Relaxed structures: La3RuSn

Films of La3RuSn with (010) faces were cut to different thicknesses. Each has the bulk's composition, and bare surfaces. Indices refer to the conventional cell of the ordered crystal (P21/m). The in-plane lattice was held at the bulk's, and all atoms relaxed.

The (010) surface of La3RuSn (P21/m), 3.6 Å film, relaxed in PBEsol:
5
Lattice="7.1993 -0.0002 0 -2.3949 5.4218 0 0 0 16.3527" pbc="T T F"
La 0.778 3.053 6.556
Sn 1.974 0.357 8.176
La 5.58 0.61 8.176
Ru -1.204 3.099 8.176
La 0.778 3.053 9.797

The (010) surface of La3RuSn (P21/m), 7.2 Å film, relaxed in PBEsol:
10
Lattice="7.1993 -0.0002 0 -2.3949 5.4218 0 0 0 19.97" pbc="T T F"
La 0.743 3.025 6.741
Ru -1.223 3.264 8.013
Sn 2.116 0.346 8.349
La 5.952 0.268 8.312
La 4.077 2.485 9.746
La 0.727 2.936 10.224
Sn 2.689 5.076 11.621
La -1.147 5.154 11.658
Ru 6.028 2.157 11.957
La 4.062 2.397 13.229

The (010) surface of La3RuSn (P21/m), 10.9 Å film, relaxed in PBEsol:
15
Lattice="7.1993 -0.0002 0 -2.3949 5.4218 0 0 0 23.5873" pbc="T T F"
La 0.401 3.068 6.552
Ru -1.419 3.321 8.001
Sn 2.069 0.455 8.248
La 5.949 0.164 8.431
La 0.749 3.106 9.876
La 4.181 2.354 10.045
Ru -0.725 1.991 11.794
Sn 2.739 4.991 11.794
La -1.144 5.362 11.794
La 4.181 2.354 13.542
La 0.749 3.106 13.711
La 5.949 0.164 15.156
Sn 2.069 0.455 15.339
Ru -1.419 3.321 15.586
La 0.401 3.068 17.035
